Computed properties of C2H6Br5SeTa (Cmc21)

C2H6Br5SeTa was derived from C2H6Cl5SeTa (Cmc21) by replacing Cl by Br.

How was it computed?
The geometry is from r2SCAN+D3(BJ) (our DFT code, 500 eV cutoff) under symmetry constraints. Single-point runs followed with the hybrid HSE06+D3(BJ) (our DFT code).

Computing times, on virtual CPUs of a shared AMD EPYC server
Method | k-points | One run
r2SCAN+D3(BJ) (our DFT code) | 4×4×2 | 51 s on 2 CPUs
r2SCAN+D3(BJ) (VASP) | 4×4×2 | not given
MS1 (VASP) | 4×4×2 | not given
ωB97X (VASP) | 2×2×1 | not given
HSE06+D3(BJ) (our DFT code) | 3×3×2 | 2.6 min on 2 CPUs
One run is the wall time to compute the 30-atom cell from scratch, at fixed geometry with those k-points, plus any analysis of its bands, orbitals and charges, which differs between methods. Semilocal runs correct the energies, forces and stresses of HSE06+D3(BJ) (our DFT code) for a coarse k-mesh, and a single run's time leaves them out.

The formation energy's elemental references include the Br2 molecule and diamond-cubic C. The HSE06+D3(BJ) k-mesh is coarse, which can put its gap about 0.05 eV off.

What does the calculation predict?
Method | Band gap (eV) | Formation energy (eV/atom) | Volume per atom (Å³) | Harmonic-mean hole mass (m_e)
r2SCAN+D3(BJ) | 2.25 | −0.635 | 19.82 | 2.36
HSE06+D3(BJ) | 2.91 | n/a | n/a | 2.04

In r2SCAN+D3(BJ) the gap is nearly direct; the valence edge is mainly Se p and Br p; the conduction edge is mainly Ta d. ωB97X typically makes a semiconductor's gap 4.2 eV too wide. The hybrid ωB97X in the program VASP disagrees on the band gap, giving 7.61 eV.

What is known of its stability?
At 0 K, rVV10 in our DFT code finds a vibration that is very soft or unstable.

Where are the atoms?
{"space_group": "Cmc21 (No. 36)", "abc_angstrom": [8.458, 12.28, 11.449], "angles": [90, 90, 90], "sites": [["H", "8b", 0.1573, 0.3815, 0.0569], ["H", "8b", 0.2187, 0.0649, 0.4439], ["H", "8b", 0.3399, 0.0255, 0.027], ["C", "8b", 0.3298, 0.0559, 0.4903], ["Br", "4a", 0, 0.0133, 0.757], ["Br", "8b", 0.2085, 0.2715, 0.3123], ["Br", "4a", 0, 0.1728, 0.0243], ["Br", "4a", 0, 0.7213, 0.1066], ["Se", "4a", 0, 0.5715, 0.3769], ["Ta", "4a", 0, 0.2062, 0.8105]]}